Relaxed structures: WTe2

Sheets with different numbers of (001) layers were taken from layered WTe2, stacked as in the bulk. Each sheet stands free in vacuum, and its atoms and in-plane lattice relaxed.

WTe2 (P21/m), relaxed in r2SCAN+D3(BJ):
{"group": "P2_1/m", "cell": {"a": 6.27, "b": 3.501, "c": 14.258, "beta": 90.49}, "sites": [["Te", "2e", 0.0718, 0.75, 0.3981], ["Te", "2e", 0.0821, 0.25, 0.1457], ["Te", "2e", 0.4232, 0.75, 0.6457], ["Te", "2e", 0.4241, 0.25, 0.8982], ["W", "2e", 0.1778, 0.75, 0.0077], ["W", "2e", 0.3225, 0.25, 0.5076]]}

WTe2 (P21/m), relaxed in rVV10:
{"group": "P2_1/m", "cell": {"a": 6.367, "b": 3.563, "c": 14.316, "beta": 90.39}, "sites": [["Te", "2e", 0.0729, 0.75, 0.3969], ["Te", "2e", 0.0814, 0.25, 0.1482], ["Te", "2e", 0.4227, 0.75, 0.6482], ["Te", "2e", 0.4238, 0.25, 0.8969], ["W", "2e", 0.1766, 0.75, 0.008], ["W", "2e", 0.3236, 0.25, 0.5079]]}

WTe2 (P21/m), relaxed in r2SCAN+rVV10:
{"group": "P2_1/m", "cell": {"a": 6.273, "b": 3.502, "c": 14.368, "beta": 90.49}, "sites": [["Te", "2e", 0.0717, 0.75, 0.3988], ["Te", "2e", 0.0821, 0.25, 0.1448], ["Te", "2e", 0.4232, 0.75, 0.6447], ["Te", "2e", 0.4242, 0.25, 0.8988], ["W", "2e", 0.1777, 0.75, 0.0076], ["W", "2e", 0.3226, 0.25, 0.5076]]}

A sheet of WTe2 (P21/m), 1 layer, relaxed in r2SCAN+D3(BJ):
6
Lattice="3.4896 0 0 0 6.278 0 0 0 17.2421" pbc="T T F"
Te 0.872 0.505 6.547
Te 2.617 3.597 7.153
W 2.617 1.119 8.518
W 0.872 5.159 8.724
Te 0.872 2.681 10.089
Te 2.617 5.772 10.695

A sheet of WTe2 (P21/m), 1 layer, relaxed in rVV10:
6
Lattice="3.534 0 0 0 6.3633 0 0 0 17.2421" pbc="T T F"
Te 0.884 0.512 6.503
Te 2.651 3.646 7.122
W 2.651 1.128 8.516
W 0.884 5.235 8.726
Te 0.884 2.717 10.12
Te 2.651 5.852 10.739

A sheet of WTe2 (P21/m), 1 layer, relaxed in r2SCAN+rVV10:
6
Lattice="3.4869 0 0 0 6.2761 0 0 0 17.2421" pbc="T T F"
Te 0.872 0.505 6.547
Te 2.615 3.595 7.153
W 2.615 1.118 8.519
W 0.872 5.158 8.724
Te 0.872 2.681 10.089
Te 2.615 5.771 10.695

A sheet of WTe2 (P21/m), 2 layers, relaxed in r2SCAN+D3(BJ):
12
Lattice="3.4947 0 0 0 6.2735 0 0 0 24.3993" pbc="T T F"
Te 0.874 0.508 6.554
Te 2.621 3.601 7.158
W 2.621 1.122 8.522
W 0.874 5.163 8.735
Te 0.874 2.681 10.081
Te 2.621 5.779 10.706
Te 2.621 2.678 13.693
Te 0.874 5.855 14.319
W 0.874 2.064 15.665
W 2.621 4.296 15.877
Te 2.621 0.501 17.241
Te 0.874 3.683 17.846

A sheet of WTe2 (P21/m), 2 layers, relaxed in rVV10:
12
Lattice="3.5466 0 0 0 6.3632 0 0 0 24.3993" pbc="T T F"
Te 0.887 0.512 6.495
Te 2.66 3.652 7.112
W 2.66 1.128 8.503
W 0.887 5.24 8.723
Te 0.887 2.715 10.091
Te 2.66 5.859 10.736
Te 2.66 2.719 13.664
Te 0.887 5.94 14.308
W 0.887 2.102 15.677
W 2.66 4.353 15.896
Te 2.66 0.513 17.288
Te 0.887 3.737 17.904

A sheet of WTe2 (P21/m), 2 layers, relaxed in r2SCAN+rVV10:
12
Lattice="3.494 0 0 0 6.2744 0 0 0 24.3993" pbc="T T F"
Te 0.874 0.509 6.53
Te 2.621 3.602 7.135
W 2.621 1.122 8.499
W 0.874 5.165 8.711
Te 0.874 2.683 10.058
Te 2.621 5.78 10.684
Te 2.621 2.678 13.715
Te 0.874 5.856 14.341
W 0.874 2.064 15.689
W 2.621 4.295 15.901
Te 2.621 0.5 17.264
Te 0.874 3.682 17.87

A sheet of WTe2 (P21/m), 3 layers, relaxed in r2SCAN+D3(BJ):
18
Lattice="3.4968 0 0 0 6.2719 0 0 0 31.5569" pbc="T T F"
Te 0.874 0.514 6.566
Te 2.623 3.607 7.17
W 2.623 1.128 8.534
W 0.874 5.168 8.747
Te 0.874 2.686 10.092
Te 2.623 5.783 10.718
Te 2.623 2.686 13.7
Te 0.874 5.858 14.325
W 0.874 2.07 15.67
W 2.623 4.298 15.887
Te 2.623 0.51 17.232
Te 0.874 3.682 17.857
Te 0.874 0.585 20.839
Te 2.623 3.682 21.465
W 2.623 1.2 22.81
W 0.874 5.241 23.023
Te 0.874 2.761 24.387
Te 2.623 5.854 24.991

A sheet of WTe2 (P21/m), 3 layers, relaxed in rVV10:
18
Lattice="3.552 0 0 0 6.3636 0 0 0 31.5569" pbc="T T F"
Te 0.888 0.523 6.489
Te 2.664 3.664 7.106
W 2.664 1.139 8.496
W 0.888 5.251 8.716
Te 0.888 2.724 10.082
Te 2.664 5.869 10.728
Te 2.664 2.726 13.655
Te 0.888 5.941 14.298
W 0.888 2.107 15.665
W 2.664 4.354 15.892
Te 2.664 0.521 17.259
Te 0.888 3.735 17.902
Te 0.888 0.592 20.829
Te 2.664 3.738 21.475
W 2.664 1.21 22.841
W 0.888 5.323 23.061
Te 0.888 2.797 24.451
Te 2.664 5.938 25.068

A sheet of WTe2 (P21/m), 3 layers, relaxed in r2SCAN+rVV10:
18
Lattice="3.4973 0 0 0 6.2746 0 0 0 31.5569" pbc="T T F"
Te 0.874 0.514 6.525
Te 2.623 3.608 7.13
W 2.623 1.127 8.493
W 0.874 5.171 8.705
Te 0.874 2.687 10.052
Te 2.623 5.786 10.678
Te 2.623 2.687 13.698
Te 0.874 5.861 14.323
W 0.874 2.072 15.67
W 2.623 4.299 15.887
Te 2.623 0.51 17.234
Te 0.874 3.684 17.859
Te 0.874 0.585 20.879
Te 2.623 3.684 21.505
W 2.623 1.2 22.852
W 0.874 5.244 23.064
Te 0.874 2.763 24.427
Te 2.623 5.857 25.032

A sheet of WTe2 (P21/m), 4 layers, relaxed in r2SCAN+D3(BJ):
24
Lattice="3.4972 0 0 0 6.2705 0 0 0 38.7141" pbc="T T F"
Te 0.874 0.519 6.549
Te 2.623 3.611 7.154
W 2.623 1.132 8.517
W 0.874 5.171 8.73
Te 0.874 2.69 10.076
Te 2.623 5.786 10.701
Te 2.623 2.673 13.697
Te 0.874 5.845 14.322
W 0.874 2.058 15.667
W 2.623 4.286 15.885
Te 2.623 0.499 17.23
Te 0.874 3.671 17.854
Te 0.874 0.579 20.86
Te 2.623 3.68 21.485
W 2.623 1.196 22.829
W 0.874 5.239 23.048
Te 0.874 2.755 24.392
Te 2.623 5.856 25.017
Te 2.623 2.787 28.013
Te 0.874 5.963 28.639
W 0.874 2.174 29.984
W 2.623 4.405 30.197
Te 2.623 0.613 31.56
Te 0.874 3.793 32.165

A sheet of WTe2 (P21/m), 4 layers, relaxed in rVV10:
24
Lattice="3.5546 0 0 0 6.3643 0 0 0 38.7141" pbc="T T F"
Te 0.889 0.528 6.486
Te 2.666 3.668 7.103
W 2.666 1.142 8.492
W 0.889 5.255 8.712
Te 0.889 2.727 10.078
Te 2.666 5.873 10.723
Te 2.666 2.716 13.648
Te 0.889 5.93 14.292
W 0.889 2.097 15.658
W 2.666 4.344 15.885
Te 2.666 0.511 17.251
Te 0.889 3.725 17.894
Te 0.889 0.586 20.82
Te 2.666 3.739 21.464
W 2.666 1.207 22.829
W 0.889 5.324 23.057
Te 0.889 2.792 24.423
Te 2.666 5.945 25.067
Te 2.666 2.827 27.991
Te 0.889 6.047 28.636
W 0.889 2.211 30.002
W 2.666 4.462 30.222
Te 2.666 0.624 31.611
Te 0.889 3.848 32.228

A sheet of WTe2 (P21/m), 4 layers, relaxed in r2SCAN+rVV10:
24
Lattice="3.4989 0 0 0 6.2748 0 0 0 38.7141" pbc="T T F"
Te 0.875 0.519 6.525
Te 2.624 3.613 7.131
W 2.624 1.132 8.493
W 0.875 5.176 8.706
Te 0.875 2.691 10.052
Te 2.624 5.79 10.678
Te 2.624 2.676 13.69
Te 0.875 5.849 14.315
W 0.875 2.06 15.662
W 2.624 4.288 15.879
Te 2.624 0.499 17.226
Te 0.875 3.673 17.851
Te 0.875 0.579 20.863
Te 2.624 3.682 21.489
W 2.624 1.196 22.834
W 0.875 5.243 23.053
Te 0.875 2.757 24.399
Te 2.624 5.86 25.025
Te 2.624 2.789 28.036
Te 0.875 5.967 28.662
W 0.875 2.176 30.009
W 2.624 4.407 30.221
Te 2.624 0.613 31.583
Te 0.875 3.795 32.189
